Relaxed structures: Li4MgHg2Ge

In Li4MgHg2Ge, one Hg atom in 8 (8-fold site) was replaced by Al, Ag or Pb. All runs used one cell of 32 atoms, in which the atoms and the lattice relaxed.

Al substituting for Hg (8-fold site) in Li4MgHg2Ge (R3m), 1 in 8, relaxed in PBEsol:
{"group": "R3m", "cell": {"a": 9.141, "c": 22.686}, "sites": [["Al", "3a", 0, 0, 0.8715], ["Ge", "3a", 0, 0, 0.7572], ["Ge", "9b", 0.0003, 0.5001, 0.7559], ["Hg", "3a", 0, 0, 0.3722], ["Hg", "9b", 0.0004, 0.5002, 0.8759], ["Hg", "9b", 0.1674, 0.3348, 0.7046], ["Li", "3a", 0, 0, 0.1184], ["Li", "3a", 0, 0, 0.4973], ["Li", "3a", 0, 0, 0.6355], ["Li", "3a", 0, 0, 0.9993], ["Li", "9b", 0.0013, 0.5006, 0.6331], ["Li", "9b", 0.0016, 0.5008, 0.9998], ["Li", "9b", 0.1672, 0.3343, 0.4531], ["Li", "9b", 0.1675, 0.3349, 0.8302], ["Mg", "3a", 0, 0, 0.2482], ["Mg", "9b", 0.0002, 0.5001, 0.2477]]}

Ag substituting for Hg (8-fold site) in Li4MgHg2Ge (R3m), 1 in 8, relaxed in PBEsol:
{"group": "R3m", "cell": {"a": 9.077, "c": 22.849}, "sites": [["Ag", "3a", 0, 0, 0.8686], ["Ge", "3a", 0, 0, 0.7548], ["Ge", "9b", 0.1671, 0.3342, 0.0906], ["Hg", "3a", 0, 0, 0.3714], ["Hg", "9b", 0.1679, 0.3359, 0.7048], ["Hg", "9b", 0.1687, 0.3374, 0.2106], ["Li", "3a", 0, 0, 0.1166], ["Li", "3a", 0, 0, 0.4954], ["Li", "3a", 0, 0, 0.6309], ["Li", "3a", 0, 0, 0.9962], ["Li", "9b", 0.1675, 0.335, 0.4528], ["Li", "9b", 0.1676, 0.3352, 0.8295], ["Li", "9b", 0.1684, 0.3368, 0.3342], ["Li", "9b", 0.1686, 0.3372, 0.9694], ["Mg", "3a", 0, 0, 0.2476], ["Mg", "9b", 0.1736, 0.3472, 0.581]]}

Pb substituting for Hg (8-fold site) in Li4MgHg2Ge (R3m), 1 in 8, relaxed in PBEsol:
{"group": "R3m", "cell": {"a": 9.179, "c": 22.915}, "sites": [["Ge", "3a", 0, 0, 0.7501], ["Ge", "9b", 0.0004, 0.5002, 0.756], ["Hg", "3a", 0, 0, 0.3718], ["Hg", "9b", 0.0036, 0.5018, 0.8753], ["Hg", "9b", 0.1672, 0.3345, 0.7041], ["Li", "3a", 0, 0, 0.0069], ["Li", "3a", 0, 0, 0.1221], ["Li", "3a", 0, 0, 0.4965], ["Li", "3a", 0, 0, 0.633], ["Li", "9b", 0.0024, 0.5012, 0.9989], ["Li", "9b", 0.0026, 0.5013, 0.6341], ["Li", "9b", 0.1671, 0.3342, 0.4519], ["Li", "9b", 0.1697, 0.3394, 0.8296], ["Mg", "3a", 0, 0, 0.2494], ["Mg", "9b", 0.012, 0.506, 0.2481], ["Pb", "3a", 0, 0, 0.8762]]}
